Computed properties of AlB4N3P2 (Imm2)

The starting structure is that of BN (F-43m), with 1/5 of the B replaced by Al and 2/5 of the N replaced by P in one ordered arrangement.

Method
We optimised the atoms and lattice with plane-wave PBEsol in our DFT code, keeping the symmetry. We then ran the hybrid HSE06 (our DFT code) on the result. For comparison we relaxed it with the machine-learned potential PET-MAD-S 1.6.

Computing times, on virtual CPUs of a shared AMD EPYC server
Method | k-points | One run
PBEsol (our DFT code) | 9×9×9 | 39 s on 1 CPU
r2SCAN (our DFT code) | 9×9×9 | 69 s on 1 CPU
MS0 (VASP) | 9×9×9 | not given
HSE06 (our DFT code) | 5×5×5 | 39 s on 1 CPU
PBE0 (our DFT code) | 5×5×5 | 47 s on 1 CPU
PET-MAD-S 1.6 | n/a | under 1 s on 1 CPU
One run is the wall time to compute the 10-atom cell from scratch, at fixed geometry with those k-points, plus any analysis of its bands, orbitals and charges, which differs between methods.

The formation energy's elemental references include orthorhombic P.

Structure
Orthorhombic, Imm2 (No. 44), with a = 2.981 Å, b = 14.788 Å, c = 4.185 Å
B 4d (0, 0.1055, 0.953), 4d (0, 0.2828, 0.010)
N 4d (0, 0.2028, 0.745), 2a (0, 0, 0.809)
Al 2b (0, 1/2, 0.065)
P 4d (0, 0.3847, 0.730)

Properties
Method | Band gap (eV) | Formation energy (eV/atom) | Volume per atom (Å³) | Bulk modulus (GPa)
PBEsol | 0.78 | −0.345 | 9.23 | 204
HSE06 | 1.76 | n/a | n/a | n/a
PET-MAD-S 1.6 | n/a | −0.347 | 9.38 | n/a

In PBEsol the gap is direct; the valence edge is mainly P p, B p and N p; the conduction edge is mainly B p and N s. PBE0 typically makes a semiconductor's gap 0.5 eV too wide. The hybrid PBE0 in our DFT code disagrees on the band gap, giving 2.48 eV. The cohesive energies that follow leave out zero-point motion and spin-orbit coupling. Auxiliary-field quantum Monte Carlo (AFQMC, in our DFT code with VASP) gives a cohesive energy of 5.29 ± 0.06 eV/atom at the PBEsol geometry, while PBEsol gives 5.80, r2SCAN gives 5.27, Hartree-Fock gives 3.18 and the RPA on Hartree-Fock's orbitals gives 4.89.

Stability
At 0 K, PBEsol finds no imaginary vibration at the zone centre, though r2SCAN in our DFT code finds it unstable, with imaginary vibration at the zone centre (down to 42i cm⁻¹).